Crystal record: Bi2PCl (R-3m)

Bi2PCl was derived from Bi2PBr (R-3m; itself made from BiSe by substitution) by replacing Br by Cl.

PBE: plane-wave DFT (GPAW), gave the structure
PET-MAD-S 1.6: machine-learned potential, relaxed for itself

Computing times, on virtual CPUs of a shared server
Method | k-points | One run
PBE (GPAW) | 10×10×10 | 3.1 min on 2 CPUs
PET-MAD-S 1.6 | n/a | under 1 s on 1 CPU
One run is the wall time to compute the 4-atom cell from scratch, at fixed geometry with those k-points, plus any analysis of its bands, orbitals and charges, which differs between methods.

A machine-learned potential finds that this structure, once disturbed, distorts and gains at least 204 meV per atom. The density of states is a broadened average over interpolated bands, and can be 20% or more from the value at the Fermi level itself. The formation energy's elemental references include orthorhombic P. The Fermi velocity is from interpolated bands, which at times puts it 10 to 20% too low.

The crystal is trigonal (R-3m). Its primitive cell in JSON:
{"lattice_angstrom": [[-4.5496, 0.0, 0.0], [2.2748, -3.9401, 0.0], [2.2748, 1.3134, 6.2815]], "species": ["P", "Cl", "Bi", "Bi"], "fractional": [[0.0, 0.0, 0.0], [0.0, 0.5, 0.5], [0.5424, 0.2712, 0.8135], [0.4576, 0.7288, 0.1865]]}

At 0 K, PET-MAD-S 1.6 finds it unstable against strain.

Formation energy (eV/atom): PBE gives −0.097, PET-MAD-S 1.6 gives −0.062
Volume per atom (Å³): PBE gives 28.15, PET-MAD-S 1.6 gives 27.72
Density of states at E_F (states/eV per atom): PBE gives 0.42
Mean Fermi velocity (10⁵ m/s): PBE gives 5.8

It has no band gap in PBE, and the states at the Fermi level are mainly Bi p.